Relaxed structures: Pb4CdS5

In Pb4CdS5, every Cd atom was replaced by Mg, Zn or Hg. Each began in the structure of Pb4CdS5, and the atoms and the lattice relaxed within its symmetry.

Pb4CdS5 (I4), relaxed in PBEsol (VASP):
{"group": "I4", "cell": {"a": 9.157, "c": 5.866}, "sites": [["Cd", "2a", 0, 0, 0.4799], ["Pb", "8c", 0.1002, 0.2977, 0.0023], ["S", "2a", 0, 0, 0.0123], ["S", "8c", 0.097, 0.2794, 0.5078]]}

Pb4CdS5 (I4), relaxed in LAK (VASP):
{"group": "I4", "cell": {"a": 9.432, "c": 6.122}, "sites": [["Cd", "2a", 0, 0, 0.4702], ["Pb", "8c", 0.1054, 0.2951, 0.9883], ["S", "2a", 0, 0, 0.0269], ["S", "8c", 0.1, 0.2757, 0.5206]]}

Pb4MgS5 (I4), relaxed in PBEsol (VASP):
{"group": "I4", "cell": {"a": 9.113, "c": 5.843}, "sites": [["Mg", "2a", 0, 0, 0.4728], ["Pb", "8c", 0.1007, 0.2982, 0.0028], ["S", "2a", 0, 0, 0.0232], ["S", "8c", 0.0961, 0.2713, 0.5063]]}

Pb4MgS5 (I4), relaxed in LAK (VASP):
{"group": "I4", "cell": {"a": 9.351, "c": 6.09}, "sites": [["Mg", "2a", 0, 0, 0.4607], ["Pb", "8c", 0.1065, 0.2952, 0.9892], ["S", "2a", 0, 0, 0.0447], ["S", "8c", 0.0984, 0.2632, 0.5176]]}

Pb4ZnS5 (I4), unstable to distortion according to a learned potential, relaxed in PBEsol (VASP):
{"group": "I4", "cell": {"a": 9.027, "c": 5.886}, "sites": [["Pb", "8c", 0.0991, 0.2992, 0.9983], ["S", "2a", 0, 0, 0.042], ["S", "8c", 0.0955, 0.2616, 0.5132], ["Zn", "2a", 0, 0, 0.4447]]}

Pb4ZnS5 (I4), unstable to distortion according to a learned potential, relaxed in r2SCAN (VASP):
{"group": "I4", "cell": {"a": 9.143, "c": 5.974}, "sites": [["Pb", "8c", 0.1026, 0.2978, 0.9937], ["S", "2a", 0, 0, 0.047], ["S", "8c", 0.097, 0.2599, 0.5166], ["Zn", "2a", 0, 0, 0.4444]]}

Pb4HgS5 (I4), unstable to distortion according to a learned potential, relaxed in LAK (VASP):
{"group": "I4", "cell": {"a": 9.449, "c": 6.174}, "sites": [["Hg", "2a", 0, 0, 0.457], ["Pb", "8c", 0.1043, 0.2962, 0.9868], ["S", "2a", 0, 0, 0.0233], ["S", "8c", 0.1004, 0.2824, 0.5263]]}

Pb4ZnS5 (I4), held on the lattice of Pb4CdS5, relaxed in HSE06 (VASP):
{"group": "I4", "cell": {"a": 9.259, "c": 5.957}, "sites": [["Pb", "8c", 0.1072, 0.2953, 0.9942], ["S", "2a", 0, 0, 0.0453], ["S", "8c", 0.0974, 0.2596, 0.5165], ["Zn", "2a", 0, 0, 0.4447]]}

Pb4ZnS5 (I4), held on the lattice of Pb4CdS5, relaxed in PBEsol (VASP):
{"group": "I4", "cell": {"a": 9.157, "c": 5.866}, "sites": [["Pb", "8c", 0.1026, 0.2976, 0.9999], ["S", "2a", 0, 0, 0.0402], ["S", "8c", 0.0952, 0.2605, 0.5123], ["Zn", "2a", 0, 0, 0.4439]]}

Pb4ZnS5 (I4), held on the lattice of Pb4CdS5, relaxed in r2SCAN (VASP):
{"group": "I4", "cell": {"a": 9.27, "c": 5.946}, "sites": [["Pb", "8c", 0.1057, 0.2961, 0.995], ["S", "2a", 0, 0, 0.0453], ["S", "8c", 0.0973, 0.2581, 0.5155], ["Zn", "2a", 0, 0, 0.4452]]}

Pb4ZnS5 (I4), held on the lattice of Pb4CdS5, relaxed in LAK (VASP):
{"group": "I4", "cell": {"a": 9.431, "c": 6.123}, "sites": [["Pb", "8c", 0.1089, 0.2939, 0.9856], ["S", "2a", 0, 0, 0.0552], ["S", "8c", 0.0988, 0.2565, 0.5227], ["Zn", "2a", 0, 0, 0.4444]]}
